Relaxed structures: LuYCo4

One point defect at a time was put into LuYCo4: Co vacancy; Y vacancy. The perfect cell has 24 atoms. Its lattice was held, and the atoms relaxed.

A neutral Co vacancy in LuYCo4 (F-43m), 24-atom cell, spin-polarized, relaxed in PBE (VASP):
{"group": "R3m", "cell": {"a": 10.061, "c": 12.322}, "sites": [["Co", "9b", 0.0011, 0.5006, 0.6248], ["Co", "9b", 0.0819, 0.1637, 0.7958], ["Co", "9b", 0.1648, 0.0824, 0.4534], ["Co", "18c", 0.001, 0.2529, 0.1249], ["Lu", "3a", 0, 0, 0.9992], ["Lu", "9b", 0.0032, 0.5016, 0.0018], ["Y", "3a", 0, 0, 0.2453], ["Y", "9b", 0.0063, 0.5032, 0.2511]]}

A neutral Y vacancy in LuYCo4 (F-43m), 24-atom cell, spin-polarized, relaxed in PBE (VASP):
{"group": "P-43m", "cell": {"a": 7.114}, "sites": [["Co", "4e", 0.3763, 0.3763, 0.3763], ["Co", "12i", 0.1326, 0.1326, 0.3872], ["Lu", "4e", 0.2027, 0.2027, 0.7973], ["Y", "3c", 0, 0.5, 0.5]]}
